Relaxed structures: LaBr3

Biaxial strain was applied to LaBr3 in the (0001) plane. Positive strain is tensile. The atoms and the rest of the lattice relaxed, so that the only stress is the imposed one.

LaBr3 (P63/m), relaxed in vdW-DF2 (SIESTA):
{"group": "P6_3/m", "cell": {"a": 8.178, "c": 4.697}, "sites": [["Br", "6h", 0.086, 0.3811, 0.75], ["La", "2c", "1/3", "2/3", 0.25]]}

LaBr3 (P63/m), -2.4% biaxial strain in the (0001) plane, relaxed in PBEsol (VASP):
{"group": "P6_3/m", "cell": {"a": 7.731, "c": 4.561}, "sites": [["Br", "6h", 0.0853, 0.382, 0.75], ["La", "2c", "1/3", "2/3", 0.25]]}

LaBr3 (P63/m), -2.4% biaxial strain in the (0001) plane, relaxed in vdW-DF2 (SIESTA):
{"group": "P6_3/m", "cell": {"a": 7.981, "c": 4.825}, "sites": [["Br", "6h", 0.0849, 0.3774, 0.75], ["La", "2c", "1/3", "2/3", 0.25]]}

LaBr3 (P63/m), -1.2% biaxial strain in the (0001) plane, relaxed in PBEsol (VASP):
{"group": "P6_3/m", "cell": {"a": 7.826, "c": 4.503}, "sites": [["Br", "6h", 0.0854, 0.3838, 0.75], ["La", "2c", "1/3", "2/3", 0.25]]}

LaBr3 (P63/m), -1.2% biaxial strain in the (0001) plane, relaxed in vdW-DF2 (SIESTA):
{"group": "P6_3/m", "cell": {"a": 8.079, "c": 4.761}, "sites": [["Br", "6h", 0.0852, 0.3792, 0.75], ["La", "2c", "1/3", "2/3", 0.25]]}

LaBr3 (P63/m), +1.2% biaxial strain in the (0001) plane, relaxed in PBEsol (VASP):
{"group": "P6_3/m", "cell": {"a": 8.016, "c": 4.399}, "sites": [["Br", "6h", 0.0867, 0.3875, 0.75], ["La", "2c", "1/3", "2/3", 0.25]]}

LaBr3 (P63/m), +1.2% biaxial strain in the (0001) plane, relaxed in vdW-DF2 (SIESTA):
{"group": "P6_3/m", "cell": {"a": 8.275, "c": 4.635}, "sites": [["Br", "6h", 0.0872, 0.3831, 0.75], ["La", "2c", "1/3", "2/3", 0.25]]}

LaBr3 (P63/m), +2.4% biaxial strain in the (0001) plane, relaxed in PBEsol (VASP):
{"group": "P6_3/m", "cell": {"a": 8.111, "c": 4.351}, "sites": [["Br", "6h", 0.0878, 0.3894, 0.75], ["La", "2c", "1/3", "2/3", 0.25]]}

LaBr3 (P63/m), +2.4% biaxial strain in the (0001) plane, relaxed in vdW-DF2 (SIESTA):
{"group": "P6_3/m", "cell": {"a": 8.374, "c": 4.578}, "sites": [["Br", "6h", 0.0887, 0.3851, 0.75], ["La", "2c", "1/3", "2/3", 0.25]]}

LaBr3 (P63/m), +2.4% biaxial strain in the (0001) plane, other dimensions held, relaxed in PBEsol (VASP):
{"group": "P6_3/m", "cell": {"a": 8.111, "c": 4.45}, "sites": [["Br", "6h", 0.0881, 0.3922, 0.75], ["La", "2c", "1/3", "2/3", 0.25]]}

LaBr3 (P63/m), +2.4% biaxial strain in the (0001) plane, other dimensions held, relaxed in vdW-DF2 (SIESTA):
{"group": "P6_3/m", "cell": {"a": 8.374, "c": 4.697}, "sites": [["Br", "6h", 0.088, 0.3873, 0.75], ["La", "2c", "1/3", "2/3", 0.25]]}
